Relaxed structures: TiZrNiSi3

In TiZrNiSi3, a fraction x of the Ti atoms was replaced by Hf. Every composition used one cell of 12 atoms with 2 of these sites, and the atoms and the lattice relaxed.

TiZrNiSi3 (Pm), relaxed in r2SCAN (VASP):
{"group": "Pm", "cell": {"a": 3.621, "b": 3.611, "c": 7.182, "beta": 104.58}, "sites": [["Ni", "1a", 0.2196, 0, 0.439], ["Si", "1a", 0.5904, 0, 0.1807], ["Si", "1b", 0.4594, 0.5, 0.919], ["Si", "1b", 0.7414, 0.5, 0.4828], ["Ti", "1b", 0.0951, 0.5, 0.1903], ["Zr", "1a", 0.894, 0, 0.7882]]}

TiZrNiSi3 (Pm), relaxed in PBEsol (VASP):
{"group": "Pm", "cell": {"a": 3.59, "b": 3.622, "c": 7.07, "beta": 104.68}, "sites": [["Ni", "1a", 0.779, 0, 0.5579], ["Si", "1a", 0.4114, 0, 0.8229], ["Si", "1b", 0.257, 0.5, 0.5135], ["Si", "1b", 0.5436, 0.5, 0.0875], ["Ti", "1b", 0.9041, 0.5, 0.8081], ["Zr", "1a", 0.1048, 0, 0.2101]]}

HfZrNiSi3 (Pm), relaxed in r2SCAN (VASP):
{"group": "Pm", "cell": {"a": 3.752, "b": 3.654, "c": 7.267, "beta": 104.88}, "sites": [["Hf", "1b", 0.1026, 0.5, 0.2059], ["Ni", "1a", 0.2424, 0, 0.4839], ["Si", "1a", 0.5649, 0, 0.1303], ["Si", "1b", 0.4467, 0.5, 0.8932], ["Si", "1b", 0.7472, 0.5, 0.4951], ["Zr", "1a", 0.8962, 0, 0.7916]]}

HfZrNiSi3 (Pm), relaxed in PBEsol (VASP):
{"group": "Pm", "cell": {"a": 3.756, "b": 3.645, "c": 7.123, "beta": 105.29}, "sites": [["Hf", "1b", 0.1025, 0.5, 0.205], ["Ni", "1a", 0.2456, 0, 0.4909], ["Si", "1a", 0.5659, 0, 0.1318], ["Si", "1b", 0.44, 0.5, 0.8804], ["Si", "1b", 0.7485, 0.5, 0.4964], ["Zr", "1a", 0.8975, 0, 0.7954]]}
